Relaxed structures: SrY2Ag2Al7

One point defect at a time was put into SrY2Ag2Al7: Ag vacancy; Y-on-Ag antisite; Sr interstitial. The perfect cell has 36 atoms. Its lattice was held, and the atoms relaxed.

SrY2Ag2Al7 (C2/m), relaxed in r2SCAN:
{"group": "C2/m", "cell": {"a": 9.727, "b": 5.616, "c": 9.406, "beta": 110.16}, "sites": [["Ag", "4i", 0.1643, 0.5, 0.9925], ["Al", "2d", 0, 0.5, 0.5], ["Al", "4i", 0.0883, 0.5, 0.2525], ["Al", "8j", 0.1679, 0.2438, 0.7474], ["Sr", "2a", 0, 0, 0], ["Y", "4i", 0.1429, 0, 0.4288]]}

SrY2Ag2Al7 (C2/m), relaxed in PBEsol:
{"group": "C2/m", "cell": {"a": 9.671, "b": 5.584, "c": 9.335, "beta": 110.2}, "sites": [["Ag", "4i", 0.1642, 0.5, 0.9924], ["Al", "2d", 0, 0.5, 0.5], ["Al", "4i", 0.0883, 0.5, 0.252], ["Al", "8j", 0.1681, 0.2436, 0.748], ["Sr", "2a", 0, 0, 0], ["Y", "4i", 0.143, 0, 0.4292]]}

A neutral Ag vacancy in SrY2Ag2Al7 (C2/m), 36-atom cell, relaxed in r2SCAN:
35
Lattice="0 3.2422 -8.8296 0 -9.7267 0 -8.4236 4.8634 0" pbc="T T T"
Ag -5.615 -3.244 -8.765
Ag 0 -3.244 -8.765
Sr -5.531 3.193 -8.822
Sr -0.084 3.193 -8.822
Al -4.174 -4.076 -6.603
Al -1.441 -4.076 -6.603
Al -5.624 -1.577 -6.604
Al -6.984 0.789 -6.599
Al -4.225 0.81 -6.627
Al -1.391 0.81 -6.627
Al -8.416 3.287 -6.604
Al -2.808 3.25 -6.621
Al -7.056 5.652 -6.599
Y -0.012 -6.492 -5.052
Y -2.808 -1.608 -5.086
Y -5.603 3.235 -5.052
Al -5.605 -3.236 -4.408
Al -0.011 -3.236 -4.408
Al -2.808 1.607 -4.402
Y -2.808 -4.849 -3.769
Y -5.608 -0.006 -3.768
Y -0.008 -0.006 -3.768
Al -1.375 -7.262 -2.224
Al -5.631 -4.906 -2.228
Al -7.064 -2.425 -2.227
Al -4.178 -2.412 -2.221
Al -1.438 -2.412 -2.221
Al -8.408 -0.043 -2.228
Al -2.808 -0.039 -2.213
Al -6.976 2.438 -2.227
Al -4.241 2.465 -2.224
Ag -2.808 -8.042 -0.061
Ag -5.665 -3.272 -0.065
Ag -8.374 1.591 -0.065
Sr -2.808 -4.765 -0.002

A neutral Ag vacancy in SrY2Ag2Al7 (C2/m), 36-atom cell, relaxed in PBEsol:
35
Lattice="0 3.2237 -8.7602 0 -9.6712 0 -8.3755 4.8356 0" pbc="T T T"
Sr -5.502 3.176 -8.753
Sr -0.081 3.176 -8.753
Ag -5.583 -3.226 -8.695
Ag -0.001 -3.226 -8.695
Al -4.149 -4.053 -6.554
Al -1.434 -4.053 -6.554
Al -5.59 -1.566 -6.555
Al -4.199 0.805 -6.594
Al -1.384 0.805 -6.594
Al -2.792 3.231 -6.588
Al -8.369 3.27 -6.555
Al -6.942 0.785 -6.55
Al -7.017 5.62 -6.55
Y -0.013 -6.456 -5.01
Y -2.792 -1.598 -5.038
Y -5.57 3.216 -5.01
Al -5.571 -3.216 -4.37
Al -0.013 -3.216 -4.37
Al -2.792 1.597 -4.373
Y -2.792 -4.821 -3.742
Y -5.576 -0.007 -3.741
Y -0.008 -0.007 -3.741
Al -1.366 -7.219 -2.205
Al -5.599 -4.88 -2.207
Al -7.025 -2.411 -2.206
Al -4.151 -2.396 -2.185
Al -1.432 -2.396 -2.185
Al -8.36 -0.044 -2.207
Al -2.792 -0.042 -2.182
Al -6.934 2.424 -2.206
Al -4.217 2.452 -2.205
Ag -2.792 -7.991 -0.063
Ag -5.638 -3.256 -0.064
Ag -8.321 1.58 -0.064
Sr -2.792 -4.74 -0.002

A neutral Y-on-Ag antisite in SrY2Ag2Al7 (C2/m), 36-atom cell, relaxed in r2SCAN:
36
Lattice="0 3.2422 -8.8296 0 -9.7267 0 -8.4236 4.8634 0" pbc="T T T"
Ag -5.618 -3.243 -8.764
Sr -2.808 -1.724 -8.827
Sr -8.34 -1.574 -8.812
Ag -8.421 1.62 -8.764
Y -2.808 1.609 -8.826
Sr -5.699 3.289 -8.812
Al -4.183 -4.056 -6.592
Al -1.433 -4.056 -6.592
Al -5.627 -1.592 -6.598
Al -6.998 0.787 -6.6
Al -8.412 3.271 -6.598
Al -7.041 5.651 -6.6
Al -4.297 0.775 -6.475
Al -1.319 0.775 -6.475
Al -2.808 3.336 -6.48
Y -2.808 -1.607 -5.104
Y -0.008 -6.488 -5.045
Y -5.607 3.238 -5.045
Al -5.64 -3.252 -4.427
Al -8.399 1.612 -4.427
Al -2.808 1.654 -4.372
Y -2.808 -4.862 -3.774
Y -5.616 0.001 -3.776
Y 0.001 0.001 -3.776
Al -4.243 -2.451 -2.363
Al -1.373 -2.451 -2.363
Al -2.808 0.035 -2.336
Al -1.369 -7.248 -2.21
Al -5.649 -4.918 -2.233
Al -7.079 -2.43 -2.228
Al -8.39 -0.054 -2.233
Al -6.96 2.433 -2.228
Al -4.247 2.479 -2.21
Ag -5.537 -3.203 -0.077
Ag -0.078 -3.203 -0.077
Ag -2.808 1.53 -0.055

A neutral Y-on-Ag antisite in SrY2Ag2Al7 (C2/m), 36-atom cell, relaxed in PBEsol:
36
Lattice="0 3.2237 -8.7602 0 -9.6712 0 -8.3755 4.8356 0" pbc="T T T"
Sr -2.792 -1.708 -8.758
Y -2.792 1.598 -8.755
Ag -5.586 -3.224 -8.694
Sr -8.298 -1.569 -8.742
Ag -8.373 1.612 -8.694
Sr -5.661 3.267 -8.742
Al -5.595 -1.58 -6.554
Al -6.955 0.781 -6.559
Al -8.364 3.255 -6.554
Al -7.004 5.617 -6.559
Al -4.157 -4.034 -6.548
Al -1.426 -4.034 -6.548
Al -4.269 0.774 -6.423
Al -1.315 0.774 -6.423
Al -2.792 3.313 -6.431
Y -2.792 -1.598 -5.065
Y -0.008 -6.451 -5.002
Y -5.576 3.22 -5.002
Al -5.612 -3.235 -4.395
Al -8.347 1.6 -4.395
Al -2.792 1.65 -4.332
Y -2.792 -4.833 -3.745
Y -5.583 0 -3.746
Y -0.001 0 -3.746
Al -4.212 -2.434 -2.345
Al -1.371 -2.434 -2.345
Al -2.792 0.026 -2.316
Al -1.361 -7.205 -2.183
Al -5.618 -4.889 -2.209
Al -7.039 -2.418 -2.205
Al -8.341 -0.053 -2.209
Al -6.92 2.417 -2.205
Al -4.222 2.466 -2.183
Ag -5.506 -3.187 -0.078
Ag -0.077 -3.187 -0.078
Ag -2.792 1.522 -0.055

A neutral Sr interstitial in SrY2Ag2Al7 (C2/m), 36-atom cell, relaxed in r2SCAN:
{"group": "C2/m", "cell": {"a": 9.727, "b": 16.847, "c": 9.406, "beta": 110.16}, "sites": [["Ag", "4i", 0.1799, 0, 0.9905], ["Ag", "8j", 0.1559, 0.3412, 0.9936], ["Al", "2c", 0, 0, 0.5], ["Al", "4h", 0, 0.3326, 0.5], ["Al", "4i", 0.0811, 0, 0.2443], ["Al", "8j", 0.0926, 0.3266, 0.2598], ["Al", "8j", 0.1558, 0.0903, 0.7404], ["Al", "8j", 0.1677, 0.2495, 0.7513], ["Al", "8j", 0.1784, 0.4144, 0.7464], ["Sr", "4g", 0, 0.1671, 0], ["Sr", "4i", 0.0498, 0.5, 0.148], ["Y", "4i", 0.1546, 0.5, 0.4602], ["Y", "8j", 0.1425, 0.167, 0.4283]]}

A neutral Sr interstitial in SrY2Ag2Al7 (C2/m), 36-atom cell, relaxed in PBEsol:
{"group": "C2/m", "cell": {"a": 9.671, "b": 16.751, "c": 9.335, "beta": 110.2}, "sites": [["Ag", "4i", 0.1811, 0, 0.4903], ["Ag", "8j", 0.1553, 0.3416, 0.4935], ["Al", "2a", 0, 0, 0], ["Al", "4g", 0, 0.3326, 0], ["Al", "4i", 0.0803, 0, 0.7425], ["Al", "8j", 0.0927, 0.3264, 0.7593], ["Al", "8j", 0.1561, 0.0904, 0.2408], ["Al", "8j", 0.1682, 0.2496, 0.2531], ["Al", "8j", 0.1793, 0.4145, 0.2472], ["Sr", "4h", 0, 0.1671, 0.5], ["Sr", "4i", 0.0494, 0.5, 0.6483], ["Y", "4i", 0.1554, 0.5, 0.9614], ["Y", "8j", 0.1425, 0.1671, 0.9287]]}
